Tetragonal ZrNb3N4 from first principles

ZrNb3N4 was derived from ZrTi3N4 (I4/mmm; itself made from TiN by substitution) by replacing Ti by Nb.

Method
Structure relaxed by r2SCAN in a DFT program. Also run on that structure: the hybrid HSE06. Relaxed separately: PBEsol and the machine-learned potential PET-MAD-S 1.6.

Computing times, on virtual CPUs of a shared AMD EPYC server
Method | k-points | One run
r2SCAN | 11×11×11 | 51 s on 1 CPU
PBEsol | 11×11×11 | 41 s on 1 CPU
r2SCAN+SOC | 11×11×11 | 64 s on 2 CPUs
HSE06 | 9×9×9 | 46 s on 8 CPUs
HSEsol | 9×9×9 | 42 s on 8 CPUs
PET-MAD-S 1.6 | n/a | under 1 s on 1 CPU
PBEsol+DMFT (w2dynamics) | 12×12×12 | not given
One run is the wall time to compute the 8-atom cell from scratch, at fixed geometry with those k-points, plus any analysis of its bands, orbitals and charges, which differs between methods. DMFT's k-points and times are for primitive cells, which can have fewer atoms, and one run covers its bands and all the iterations of its loop.

A machine-learned potential finds that this structure, once disturbed, distorts and gains at least 31 meV per atom. HSE06 tends to make a metal's bands too wide and its moments too large, so a GGA is often nearer to measurement. The density of states is a broadened average over interpolated bands, and can be 20% or more from the value at the Fermi level itself.

Structure
The crystal is tetragonal (I4/mmm). Its primitive cell in extended XYZ format, in Å:
8
Lattice="-2.2282 2.2282 4.4496 2.2282 -2.2282 4.4496 2.2282 2.2282 -4.4496" pbc="T T T"
N 0 2.228 0
N 2.228 0 0
N 0 0 6.659
N 0 0 2.24
Nb 0 2.228 2.225
Nb 2.228 0 2.225
Nb 0 0 4.45
Zr 0 0 0

Stability
At 0 K, PBEsol finds it unstable, with imaginary vibration at the zone centre (down to 132i cm⁻¹).

Properties
Method | Formation energy (eV/atom) | Volume per atom (Å³) | Density of states at E_F (states/eV per atom)
r2SCAN | −1.313 | 11.05 | 0.46
HSE06 | n/a | n/a | 0.39
PBEsol | −1.351 | 10.81 | 0.45
PET-MAD-S 1.6 | −1.321 | 11.14 | n/a

It has no band gap in r2SCAN, and the states at the Fermi level are mainly Nb d. It has none in HSE06 or HSEsol either. Dynamical mean-field theory (PBEsol+DMFT in w2dynamics; U = 3.1 eV and J = 0.48 eV on Nb d; a static U of 6 eV on N p) describes the paramagnet at 600 K. Such results depend on U and J, and some true Mott insulators stay metals. The paramagnet is a Fermi liquid. It has a mass enhancement of 1.1 and no large unscreened d moment.